Tetragonal GdLi2Au3 from first principles

GdLi2Au3 was modelled from LaSc2Ag3 (P4/mmm) by replacing Sc by Li, then replacing Ag by Au, then replacing La by Gd.

PBEsol: plane-wave DFT (VASP), gave the structure
HSE06: hybrid DFT (our DFT code), at the PBEsol geometry
SevenNet-l3i5: machine-learned potential, relaxed for itself

Computing times, on virtual CPUs of a shared AMD EPYC server
Method | k-points | One run
PBEsol (VASP) | 11×11×4 | not given
HSE06 (our DFT code) | 9×9×3 | 3 min on 6 CPUs
HSEsol (our DFT code) | 9×9×3 | 3 min on 6 CPUs
SevenNet-l3i5 | n/a | under 1 s on 1 CPU
One run is the wall time to compute the 6-atom cell from scratch, at fixed geometry with those k-points, plus any analysis of its bands, orbitals and charges, which differs between methods.

PBEsol: Without U the 4f levels lie too near the Fermi level. HSE06: An open 4f shell can settle in one of several states, which need not be the lowest. HSE06 tends to make a metal's bands too wide and its moments too large, so a GGA is often nearer to measurement. The density of states is a broadened average over interpolated bands, and can be 20% or more from the value at the Fermi level itself. Bulk GdLi2Au3 was computed with parallel spins. At its relaxed geometry under PBEsol, one antiparallel start ends within 15 meV per magnetic atom, so the true order is left open.

Property | Method and value
Formation energy (eV/atom) | PBEsol gives −0.604, SevenNet-l3i5 gives −0.638
Spin moment per atom (μB) | PBEsol gives 1.19, HSE06 gives 1.24
Volume per atom (Å³) | PBEsol gives 17.46, SevenNet-l3i5 gives 18.88
Bulk modulus (GPa) | SevenNet-l3i5 gives 58
Density of states at E_F (states/eV per atom) | PBEsol gives 0.50, HSE06 gives 0.35
Highest phonon at Γ (cm⁻¹) | SevenNet-l3i5 gives 349

It has no band gap in PBEsol. It has none in HSE06 or HSEsol either. r2SCAN in the program VASP has no result, as it failed a test of convergence. MS-B86bl in the program VASP has no result, as it failed a test of convergence.

At 0 K, PBEsol in our DFT code finds no imaginary vibration at the zone centre.

The crystal is tetragonal, P4/mmm (No. 123), with a = 3.304 Å, c = 9.595 Å. Its sites are Li 2g (0, 0, 0.355); Au 1d (1/2, 1/2, 1/2), 2h (1/2, 1/2, 0.204); Gd 1a (0, 0, 0).